Relaxed structures: GaSe

Biaxial strain was applied to a sheet of GaSe in its plane. Positive strain is tensile. Only the atoms relaxed in the strained cells.

A sheet of GaSe, relaxed in SCAN (VASP):
4
Lattice="3.7677 0 0 -1.8839 3.2629 0 0 0 17.809" pbc="T T F"
Se 1.884 1.088 6.531
Ga 0 0 7.688
Ga 0 0 10.121
Se 1.884 1.088 11.278

A sheet of GaSe, relaxed in vdW-DF2 (SIESTA):
4
Lattice="3.9789 0 0 -1.9894 3.4458 0 0 0 17.809" pbc="T T F"
Se 1.989 1.149 6.442
Ga 0 0 7.636
Ga 0 0 10.173
Se 1.989 1.149 11.367

A sheet of GaSe, +0.75% biaxial strain in its plane, relaxed in r2SCAN (VASP):
4
Lattice="3.7957 0 0 -1.8978 3.2871 0 0 0 17.809" pbc="T T F"
Se 1.898 1.096 6.539
Ga 0 0 7.684
Ga 0 0 10.125
Se 1.898 1.096 11.27

A sheet of GaSe, +0.75% biaxial strain in its plane, relaxed in PBEsol (VASP):
4
Lattice="3.7691 0 0 -1.8846 3.2641 0 0 0 17.809" pbc="T T F"
Se 1.885 1.088 6.525
Ga 0 0 7.689
Ga 0 0 10.12
Se 1.885 1.088 11.284

A sheet of GaSe, +0.75% biaxial strain in its plane, relaxed in PBEsol+D3 (GPAW):
4
Lattice="3.7657 0 0 -1.8829 3.2612 0 0 0 17.809" pbc="T T F"
Se 1.883 1.087 6.524
Ga 0 0 7.692
Ga 0 0 10.117
Se 1.883 1.087 11.285

A sheet of GaSe, +0.75% biaxial strain in its plane, relaxed in SCAN (VASP):
4
Lattice="3.7948 0 0 -1.8974 3.2864 0 0 0 17.809" pbc="T T F"
Se 1.897 1.095 6.543
Ga 0 0 7.687
Ga 0 0 10.122
Se 1.897 1.095 11.266

A sheet of GaSe, +0.75% biaxial strain in its plane, relaxed in vdW-DF2 (SIESTA):
4
Lattice="4.0087 0 0 -2.0044 3.4717 0 0 0 17.809" pbc="T T F"
Se 2.004 1.157 6.451
Ga 0 0 7.635
Ga 0 0 10.174
Se 2.004 1.157 11.358

A sheet of GaSe, +1.5% biaxial strain in its plane, relaxed in r2SCAN (VASP):
4
Lattice="3.8239 0 0 -1.912 3.3116 0 0 0 17.809" pbc="T T F"
Se 1.912 1.104 6.552
Ga 0 0 7.684
Ga 0 0 10.125
Se 1.912 1.104 11.257

A sheet of GaSe, +1.5% biaxial strain in its plane, relaxed in PBEsol (VASP):
4
Lattice="3.7972 0 0 -1.8986 3.2884 0 0 0 17.809" pbc="T T F"
Se 1.899 1.096 6.538
Ga 0 0 7.688
Ga 0 0 10.121
Se 1.899 1.096 11.271

A sheet of GaSe, +1.5% biaxial strain in its plane, relaxed in PBEsol+D3 (GPAW):
4
Lattice="3.7937 0 0 -1.8969 3.2855 0 0 0 17.809" pbc="T T F"
Se 1.897 1.095 6.537
Ga 0 0 7.692
Ga 0 0 10.117
Se 1.897 1.095 11.272

A sheet of GaSe, +1.5% biaxial strain in its plane, relaxed in SCAN (VASP):
4
Lattice="3.8231 0 0 -1.9115 3.3109 0 0 0 17.809" pbc="T T F"
Se 1.912 1.104 6.555
Ga 0 0 7.688
Ga 0 0 10.121
Se 1.912 1.104 11.254

A sheet of GaSe, +1.5% biaxial strain in its plane, relaxed in vdW-DF2 (SIESTA):
4
Lattice="4.0386 0 0 -2.0193 3.4975 0 0 0 17.809" pbc="T T F"
Se 2.019 1.166 6.463
Ga 0 0 7.633
Ga 0 0 10.176
Se 2.019 1.166 11.346

A sheet of GaSe, +2.25% biaxial strain in its plane, relaxed in r2SCAN (VASP):
4
Lattice="3.8522 0 0 -1.9261 3.3361 0 0 0 17.809" pbc="T T F"
Se 1.926 1.112 6.564
Ga 0 0 7.683
Ga 0 0 10.126
Se 1.926 1.112 11.245

A sheet of GaSe, +2.25% biaxial strain in its plane, relaxed in PBEsol (VASP):
4
Lattice="3.8252 0 0 -1.9126 3.3127 0 0 0 17.809" pbc="T T F"
Se 1.913 1.104 6.55
Ga 0 0 7.688
Ga 0 0 10.121
Se 1.913 1.104 11.259

A sheet of GaSe, +2.25% biaxial strain in its plane, relaxed in PBEsol+D3 (GPAW):
4
Lattice="3.8218 0 0 -1.9109 3.3097 0 0 0 17.809" pbc="T T F"
Se 1.911 1.103 6.55
Ga 0 0 7.691
Ga 0 0 10.118
Se 1.911 1.103 11.259

A sheet of GaSe, +2.25% biaxial strain in its plane, relaxed in SCAN (VASP):
4
Lattice="3.8513 0 0 -1.9257 3.3354 0 0 0 17.809" pbc="T T F"
Se 1.926 1.112 6.57
Ga 0 0 7.69
Ga 0 0 10.119
Se 1.926 1.112 11.239

A sheet of GaSe, +2.25% biaxial strain in its plane, relaxed in vdW-DF2 (SIESTA):
4
Lattice="4.0684 0 0 -2.0342 3.5234 0 0 0 17.809" pbc="T T F"
Se 2.034 1.174 6.477
Ga 0 0 7.633
Ga 0 0 10.176
Se 2.034 1.174 11.332
